Relaxed structures: In2Ga3P5

Films of In2Ga3P5 with (11-20) faces were cut to different thicknesses. Each has the bulk's composition, and bare surfaces. Indices refer to the conventional cell of the ordered crystal (R3m). On the cubic axes of the simpler crystal in which Ga and In aren't told apart, (11-20) is of the type {110}. The in-plane lattice was held at the bulk's, and all atoms relaxed.

The (11-20) surface of In2Ga3P5 (R3m), 4.0 Å film, relaxed in PBEsol (Quantum ESPRESSO):
20
Lattice="16.4426 -0.0002 0 -0.9574 6.8053 0 0 0 14.9828" pbc="T T F"
P 4.071 1.492 6.113
P 7.083 4.436 6.148
P 10.783 0.279 6.405
P 13.632 2.875 6.407
P 0.013 5.464 6.375
In 6.26 2.264 7.107
Ga 9.098 5.004 7.157
In 2.266 6.208 7.229
Ga 12.863 0.854 7.255
Ga 15.708 3.448 7.269
Ga 16.187 0.045 7.713
Ga 12.384 4.257 7.728
Ga 9.576 1.601 7.826
In 2.745 2.805 7.753
In 5.782 5.667 7.876
P 0.492 2.061 8.608
P 10.305 3.682 8.578
P 13.153 6.277 8.575
P 7.561 1.033 8.835
P 3.592 4.895 8.87

The (11-20) surface of In2Ga3P5 (R3m), 5.9 Å film, relaxed in PBEsol (Quantum ESPRESSO):
30
Lattice="16.4426 -0.0002 0 -0.9574 6.8053 0 0 0 16.9656" pbc="T T F"
P 3.848 1.741 6.134
P 7.013 4.548 6.155
P 10.693 0.366 6.375
P 13.471 3.029 6.382
P -0.224 5.688 6.365
In 6.259 2.215 6.7
In 2.213 6.216 6.749
Ga 12.892 0.84 6.94
Ga 15.677 3.496 6.943
Ga 9.169 4.964 6.895
P 7.569 0.972 8.483
Ga 9.93 1.251 8.483
P 0.452 2.159 8.483
In 3.021 2.487 8.483
P 10.327 3.631 8.483
Ga 12.694 3.934 8.483
P 3.588 4.96 8.483
In 6.137 5.293 8.483
P 13.131 6.303 8.483
Ga 15.502 6.583 8.483
Ga 12.892 0.84 10.025
Ga 15.677 3.496 10.023
Ga 9.169 4.964 10.07
In 2.213 6.216 10.217
In 6.259 2.215 10.266
P 10.693 0.366 10.591
P 13.471 3.029 10.584
P -0.224 5.688 10.601
P 3.848 1.741 10.832
P 7.013 4.548 10.811

The (11-20) surface of In2Ga3P5 (R3m), 7.9 Å film, relaxed in PBEsol (Quantum ESPRESSO):
40
Lattice="16.4426 -0.0002 0 -0.9574 6.8053 0 0 0 18.9485" pbc="T T F"
P 3.856 1.731 6.032
P 7.039 4.546 6.076
P 10.709 0.365 6.421
P 13.469 3.024 6.43
P -0.255 5.688 6.393
In 6.221 2.267 6.753
In 2.156 6.28 6.84
Ga 9.131 4.989 6.99
Ga 12.871 0.87 7.091
Ga 15.638 3.528 7.084
In 2.957 2.572 8.273
In 6.032 5.379 8.272
Ga 9.853 1.32 8.411
Ga 12.625 3.995 8.42
Ga 15.452 6.65 8.428
P 7.513 1.023 8.508
P 0.43 2.198 8.542
P 10.276 3.677 8.545
P 3.522 5.015 8.511
P 13.101 6.338 8.571
P 10.755 0.274 10.404
P 4.001 1.612 10.438
P 13.58 2.935 10.377
P 7.034 4.426 10.441
P -0.049 5.601 10.406
Ga 13.103 0.592 10.529
Ga 15.931 3.247 10.521
Ga 9.374 4.722 10.537
In 6.511 1.976 10.677
In 2.478 5.974 10.676
Ga 16.117 0.125 11.865
Ga 12.392 4.273 11.857
Ga 9.609 1.586 11.959
In 2.635 2.878 12.109
In 5.742 5.67 12.195
P 10.23 3.767 12.527
P 12.99 6.427 12.519
P 0.224 2.286 12.555
P 7.518 1.143 12.872
P 3.378 5.134 12.916
